Relaxed structures: HfZrSi2

The outermost plane of Zr on both faces of a (100) film of HfZrSi2 was replaced by Sc, Ti or Nb. The film has 16 atoms in its cell. They relaxed, at the in-plane lattice that an earlier step gave it.

A (100) film of HfZrSi2, about 11 Å thick (on the ordered crystal's own axes), with Nb for the outermost Zr, relaxed in PBE:
16
Lattice="3.7985 0 0 0 6.9569 0 0 0 22.0807" pbc="T T F"
Si 0.95 3.158 6.523
Nb 2.849 1.438 6.742
Si 0.95 6.655 7.44
Hf 2.849 4.636 7.74
Si 2.849 0.265 9.124
Hf 0.95 2.195 9.111
Si 2.849 3.753 10.298
Zr 0.95 5.709 10.325
Zr 2.849 1.216 11.755
Si 0.95 3.172 11.782
Hf 2.849 4.729 12.97
Si 0.95 6.659 12.957
Hf 0.95 2.289 14.341
Si 2.849 0.27 14.641
Nb 0.95 5.487 15.338
Si 2.849 3.766 15.558
